Relaxed structures: Ca3Mg8La

One point defect at a time was put into Ca3Mg8La: Mg-on-La antisite; Ca interstitial. The perfect cell has 48 atoms. Its lattice was held, and the atoms relaxed.

Ca3Mg8La (R3m), relaxed in r2SCAN:
{"group": "R3m", "cell": {"a": 6.219, "c": 30.445}, "sites": [["Ca", "3a", 0, 0, 0.4998], ["Ca", "3a", 0, 0, 0.8745], ["Ca", "3a", 0, 0, 0.9999], ["La", "3a", 0, 0, 0.3755], ["Mg", "3a", 0, 0, 0.1876], ["Mg", "3a", 0, 0, 0.6876], ["Mg", "9b", 0.0007, 0.5003, 0.9373], ["Mg", "9b", 0.0009, 0.5004, 0.4373]]}

A neutral Mg-on-La antisite in Ca3Mg8La (R3m), 48-atom cell, relaxed in r2SCAN:
{"group": "R3m", "cell": {"a": 12.439, "c": 30.445}, "sites": [["Ca", "3a", 0, 0, 0.3744], ["Ca", "3a", 0, 0, 0.4997], ["Ca", "3a", 0, 0, 0.9976], ["Ca", "9b", 0.0004, 0.5002, 0.9997], ["Ca", "9b", 0.007, 0.5035, 0.501], ["Ca", "9b", 0.1675, 0.335, 0.7083], ["La", "9b", 0.0023, 0.5012, 0.8748], ["Mg", "3a", 0, 0, 0.1875], ["Mg", "3a", 0, 0, 0.6877], ["Mg", "3a", 0, 0, 0.876], ["Mg", "9b", 0.0015, 0.5007, 0.6874], ["Mg", "9b", 0.0832, 0.1664, 0.1041], ["Mg", "9b", 0.0837, 0.1675, 0.6038], ["Mg", "9b", 0.1657, 0.0828, 0.7712], ["Mg", "9b", 0.1668, 0.0834, 0.2703], ["Mg", "9b", 0.1677, 0.3354, 0.5209], ["Mg", "18c", 0.0826, 0.4155, 0.1044], ["Mg", "18c", 0.0847, 0.418, 0.6035]]}

A neutral Mg-on-La antisite in Ca3Mg8La (R3m), 48-atom cell, relaxed in PBEsol:
{"group": "R3m", "cell": {"a": 12.322, "c": 30.181}, "sites": [["Ca", "3a", 0, 0, 0.3744], ["Ca", "3a", 0, 0, 0.4999], ["Ca", "3a", 0, 0, 0.9977], ["Ca", "9b", 0.0002, 0.5001, 0.9995], ["Ca", "9b", 0.0066, 0.5033, 0.5011], ["Ca", "9b", 0.1675, 0.335, 0.7083], ["La", "9b", 0.0027, 0.5014, 0.8749], ["Mg", "3a", 0, 0, 0.1875], ["Mg", "3a", 0, 0, 0.6875], ["Mg", "3a", 0, 0, 0.876], ["Mg", "9b", 0.0015, 0.5007, 0.6874], ["Mg", "9b", 0.0832, 0.1663, 0.1042], ["Mg", "9b", 0.0836, 0.1672, 0.6036], ["Mg", "9b", 0.1659, 0.083, 0.7711], ["Mg", "9b", 0.1668, 0.0834, 0.2701], ["Mg", "9b", 0.1672, 0.3345, 0.5209], ["Mg", "18c", 0.0828, 0.4155, 0.1045], ["Mg", "18c", 0.0842, 0.4175, 0.6035]]}

A neutral Ca interstitial in Ca3Mg8La (R3m), 48-atom cell, relaxed in r2SCAN:
49
Lattice="0 7.1814 10.1484 -6.2193 3.5907 -10.1484 -6.2193 -3.5907 10.1484" pbc="T T T"
Ca -6.219 3.645 -9.229
Ca -9.308 1.787 -5.053
Ca -3.13 1.787 -5.053
Ca -6.219 7.185 -5.023
Mg -6.219 3.57 -4.332
Mg -7.775 2.671 -1.861
Mg -4.664 2.671 -1.861
Mg -6.219 5.336 -1.848
Ca -9.326 5.333 -0.032
Ca -3.112 5.333 -0.032
Mg -6.219 7.264 0.64
Mg -9.39 1.744 0.657
Mg -3.048 1.744 0.657
La -6.219 3.576 1.293
Mg -7.778 0.9 3.171
Mg -4.661 0.9 3.171
Mg -9.313 3.572 3.184
Mg -3.125 3.572 3.184
Mg -7.76 6.263 3.175
Mg -4.679 6.263 3.175
Mg -10.807 0.941 3.421
Mg -1.632 0.941 3.421
Mg -6.219 8.883 3.392
Ca -6.219 3.578 5.046
Mg -6.219 -0.082 5.689
Mg -9.437 5.429 5.709
Mg -3.002 5.429 5.709
Ca -9.286 1.772 6.366
Ca -3.152 1.772 6.366
Ca -6.219 7.132 6.354
Mg -7.782 -0.909 8.237
Mg -4.656 -0.909 8.237
Mg -6.219 1.758 8.194
Mg -10.791 4.31 8.248
Mg -1.647 4.31 8.248
Mg -7.761 4.461 8.176
Mg -4.677 4.461 8.176
Mg -9.237 7.148 8.247
Mg -3.202 7.148 8.247
Ca -6.219 7.186 10.096
Mg -6.219 3.568 10.687
La -6.219 -0.006 11.424
La -9.343 5.372 11.402
La -3.095 5.372 11.402
Mg -6.219 5.487 13.019
Mg -7.856 2.637 13.059
Mg -4.582 2.637 13.059
Ca -6.219 3.669 15.51
Ca -6.219 3.398 18.366

A neutral Ca interstitial in Ca3Mg8La (R3m), 48-atom cell, relaxed in PBEsol:
49
Lattice="0 7.1143 10.0603 -6.1612 3.5571 -10.0603 -6.1612 -3.5571 10.0603" pbc="T T T"
Ca -6.161 3.631 -9.135
Ca -9.218 1.772 -5.014
Ca -3.105 1.772 -5.014
Ca -6.161 7.124 -4.977
Mg -6.161 3.537 -4.291
Mg -7.704 2.645 -1.837
Mg -4.618 2.645 -1.837
Mg -6.161 5.281 -1.82
Ca -9.243 5.28 -0.028
Ca -3.079 5.28 -0.028
Mg -6.161 7.209 0.637
Mg -9.305 1.729 0.658
Mg -3.017 1.729 0.658
La -6.161 3.542 1.281
Mg -7.703 0.894 3.135
Mg -4.619 0.894 3.135
Mg -9.225 3.545 3.15
Mg -3.097 3.545 3.15
Mg -7.688 6.206 3.136
Mg -4.634 6.206 3.136
Mg -10.707 0.938 3.4
Mg -1.616 0.938 3.4
Mg -6.161 8.805 3.363
Ca -6.161 3.547 4.997
Mg -6.161 -0.08 5.632
Mg -9.354 5.384 5.653
Mg -2.968 5.384 5.653
Ca -9.195 1.75 6.312
Ca -3.128 1.75 6.312
Ca -6.161 7.067 6.296
Mg -6.161 1.734 8.128
Mg -7.686 4.419 8.101
Mg -4.637 4.419 8.101
Mg -7.703 -0.915 8.17
Mg -4.619 -0.915 8.17
Mg -10.678 4.251 8.181
Mg -1.644 4.251 8.181
Mg -9.15 7.077 8.182
Mg -3.172 7.077 8.182
Ca -6.161 7.12 10.008
Mg -6.161 3.534 10.587
La -6.161 -0.005 11.33
La -9.26 5.327 11.299
La -3.062 5.327 11.299
Mg -7.779 2.62 12.94
Mg -4.544 2.62 12.94
Mg -6.161 5.435 12.894
Ca -6.161 3.653 15.374
Ca -6.161 3.332 18.213
